AgCo2Al (Pm)

AgCo2Al was modelled from AgCu2Al (Pm; itself made from Cu by substitution) by replacing Cu by Co.

Method
PBEsol: plane-wave DFT (VASP), gave the structure
MACE-MPA-0: machine-learned potential, relaxed for itself
r2SCAN: meta-GGA DFT (VASP), at the PBEsol geometry

Computing times, on virtual CPUs of a shared Intel Xeon server
Method | k-points | One run
PBEsol (VASP) | 8×13×4 | 2.9 min on 6 CPUs
r2SCAN (VASP) | 8×13×4 | 12 min on 8 CPUs
MACE-MPA-0 | n/a | under 1 s on 1 CPU
One run is the wall time to compute the 8-atom cell from scratch, at fixed geometry with those k-points, plus any analysis of its bands, orbitals and charges, which differs between methods.

Bulk AgCo2Al was computed with parallel spins. At its relaxed geometry under PBEsol, one antiparallel start ends about 65 meV per magnetic atom higher, and no other order was tried.

Structure
{"space_group": "Pm (No. 6)", "abc_angstrom": [4.319, 2.746, 8.735], "angles": [90, 98.63, 90], "sites": [["Al", "1b", 0.4622, 0.5, 0.0155], ["Al", "1a", 0.6138, 0, 0.7542], ["Co", "1a", 0.9597, 0, 0.0032], ["Co", "1b", 0.9223, 0.5, 0.2323], ["Co", "1a", 0.9901, 0, 0.4635], ["Co", "1b", 0.5217, 0.5, 0.5274], ["Ag", "1b", 0.1017, 0.5, 0.7326], ["Ag", "1a", 0.4284, 0, 0.2714]]}

Stability
At 0 K, MACE-MPA-0 finds no imaginary vibration in a supercell of 64 atoms. In PBEsol it is unstable against its elements.

Properties
Method | Formation energy (eV/atom) | Spin moment per atom (μB) | Volume per atom (Å³) | Bulk modulus (GPa)
PBEsol | 0.090 | 0.59 | 12.81 | n/a
MACE-MPA-0 | 0.101 | n/a | 13.52 | 130
r2SCAN | n/a | 0.79 | n/a | n/a

It has no band gap in PBEsol, and the states at the Fermi level are mainly Co d.